Relaxed structures: CaMnF4

In CaMnF4, every Ca atom was replaced by Mg, Zn or Sr. Each began in the structure of CaMnF4, and the atoms and the lattice relaxed within its symmetry.

SrMnF4 (I4/mcm), held on the lattice of CaMnF4, spin-polarized, relaxed in PBE:
{"group": "I4/mcm", "cell": {"a": 5.46, "c": 10.809}, "sites": [["F", "16l", 0.2082, 0.2918, 0.119], ["Mn", "4d", 0, 0.5, 0], ["Sr", "4a", 0, 0, 0.25]]}
